Relaxed structures: Ga3Te2S

The S and Te atoms of Ga3Te2S were arranged in different patterns on the sites that they share. All patterns used one cell of 12 atoms with 6 of these sites, and the atoms and the lattice relaxed.

Ga3Te2S (P-3m1), P-3m1 order with 33% unlike pairs, relaxed in r2SCAN (VASP):
{"group": "P-3m1", "cell": {"a": 4.019, "c": 9.734}, "sites": [["Ga", "1a", 0, 0, 0], ["Ga", "2d", "1/3", "2/3", 0.3568], ["S", "1b", 0, 0, 0.5], ["Te", "2d", "1/3", "2/3", 0.8267]]}

Ga3Te2S (P-3m1), P-3m1 order with 33% unlike pairs, relaxed in PBEsol (GPAW):
{"group": "P-3m1", "cell": {"a": 3.984, "c": 9.584}, "sites": [["Ga", "1a", 0, 0, 0], ["Ga", "2d", "1/3", "2/3", 0.6417], ["S", "1b", 0, 0, 0.5], ["Te", "2d", "1/3", "2/3", 0.1748]]}

Ga3Te2S (P-3m1), P-3m1 order with 17% unlike pairs, unstable to distortion according to a learned potential, relaxed in r2SCAN (VASP):
{"group": "P-3m1", "cell": {"a": 4.016, "c": 19.56}, "sites": [["Ga", "1a", 0, 0, 0], ["Ga", "1b", 0, 0, 0.5], ["Ga", "2d", "1/3", "2/3", 0.1792], ["Ga", "2d", "1/3", "2/3", 0.6418], ["S", "2d", "1/3", "2/3", 0.4227], ["Te", "2c", 0, 0, 0.2601], ["Te", "2d", "1/3", "2/3", 0.9136]]}

Ga3Te2S (P-3m1), P-3m1 order with 17% unlike pairs, unstable to distortion according to a learned potential, relaxed in PBEsol (GPAW):
{"group": "P-3m1", "cell": {"a": 3.981, "c": 19.2}, "sites": [["Ga", "1a", 0, 0, 0], ["Ga", "1b", 0, 0, 0.5], ["Ga", "2d", "1/3", "2/3", 0.1798], ["Ga", "2d", "1/3", "2/3", 0.6408], ["S", "2d", "1/3", "2/3", 0.4258], ["Te", "2c", 0, 0, 0.2643], ["Te", "2d", "1/3", "2/3", 0.9118]]}
